Relaxed structures: MnCo4Pt

A uniaxial stress strained MnCo4Pt along [100]. Positive strain is tensile. Indices refer to the conventional cell of the ordered crystal (P2/m). On the hexagonal axes of the simpler crystal in which Mn and Pt aren't told apart, [100] is of the type <10-10>. The atoms and the rest of the lattice relaxed, so that the only stress is the imposed one.

MnCo4Pt (P2/m), spin-polarized, relaxed in PBEsol (VASP):
{"group": "P2/m", "cell": {"a": 4.379, "b": 2.577, "c": 6.196, "beta": 90.87}, "sites": [["Co", "2m", 0.3338, 0, 0.6514], ["Co", "2n", 0.1641, 0.5, 0.3446], ["Mn", "1a", 0, 0, 0], ["Pt", "1e", 0.5, 0.5, 0]]}

MnCo4Pt (P2/m), +1.5% uniaxial strain along [100], spin-polarized, relaxed in PBEsol (VASP):
{"group": "P2/m", "cell": {"a": 4.445, "b": 2.564, "c": 6.177, "beta": 90.39}, "sites": [["Co", "2m", 0.3339, 0, 0.6518], ["Co", "2n", 0.164, 0.5, 0.3448], ["Mn", "1a", 0, 0, 0], ["Pt", "1e", 0.5, 0.5, 0]]}

MnCo4Pt (P2/m), +3% uniaxial strain along [100], spin-polarized, relaxed in PBEsol (VASP):
{"group": "P2/m", "cell": {"a": 4.511, "b": 2.554, "c": 6.155, "beta": 90.05}, "sites": [["Co", "2m", 0.3338, 0, 0.3479], ["Co", "2n", 0.1639, 0.5, 0.655], ["Mn", "1a", 0, 0, 0], ["Pt", "1e", 0.5, 0.5, 0]]}

MnCo4Pt (P2/m), +4.5% uniaxial strain along [100], spin-polarized, relaxed in PBEsol (VASP):
{"group": "P2/m", "cell": {"a": 4.576, "b": 2.546, "c": 6.13, "beta": 90.48}, "sites": [["Co", "2m", 0.3336, 0, 0.3476], ["Co", "2n", 0.1635, 0.5, 0.6549], ["Mn", "1a", 0, 0, 0], ["Pt", "1e", 0.5, 0.5, 0]]}

MnCo4Pt (P2/m), +4.5% uniaxial strain along [100], other dimensions held, spin-polarized, relaxed in PBEsol (VASP):
{"group": "P2/m", "cell": {"a": 4.576, "b": 2.577, "c": 6.197, "beta": 90.92}, "sites": [["Co", "2m", 0.3365, 0, 0.6512], ["Co", "2n", 0.1631, 0.5, 0.3452], ["Mn", "1a", 0, 0, 0], ["Pt", "1e", 0.5, 0.5, 0]]}
